Crystal record: ScRh6C2Te2 (Pm)

The starting structure is that of ScRh6P4 (P-6), with P replaced by equal parts of C and Te in one ordered arrangement.

We optimised the atoms and lattice with plane-wave PBEsol, keeping the symmetry. We then ran r2SCAN on the result.

Computing times, on virtual CPUs of a shared Intel Xeon (Granite Rapids) server
Method | k-points | One run
PBEsol | 5×9×5 | 2.4 min on 2 CPUs
r2SCAN | 5×9×5 | 6.3 min on 1 CPU
One run is the wall time to compute the 11-atom cell from scratch, at fixed geometry with those k-points, plus any analysis of its bands, orbitals and charges, which differs between methods.

A machine-learned potential finds that this structure, once disturbed, distorts and gains at least 92 meV per atom. The density of states is a broadened average over interpolated bands, and can be 20% or more from the value at the Fermi level itself. The formation energy's elemental references include diamond-cubic C.

The crystal is monoclinic (Pm). Its primitive cell in POSCAR format:
ScRh6C2Te2
1.0
7.2565 0 0.0894
0 3.5882 0
-3.5513 0 6.3236
C Sc Rh Te
2 1 6 2
Direct
0.6395 0 0.3544
0.1347 0.5 0.3289
0.04 0 0.0689
0.5004 0 0.0491
0.097 0 0.4712
0.489 0 0.5247
0.7741 0.5 0.5154
0.3463 0.5 0.2263
0.8261 0.5 0.1908
0.6394 0.5 0.803
0.1801 0.5 0.8006

Method | Formation energy (eV/atom) | Volume per atom (Å³) | Density of states within 0.4 eV of E_F (states/eV per atom)
PBEsol | −0.028 | 15.07 | 0.55
r2SCAN | n/a | n/a | 0.50

It has no band gap in PBEsol, and the states at the Fermi level are mainly Rh d. The machine-learned potential MACE-MPA-0 has no result, as it relaxes the parent to another structure.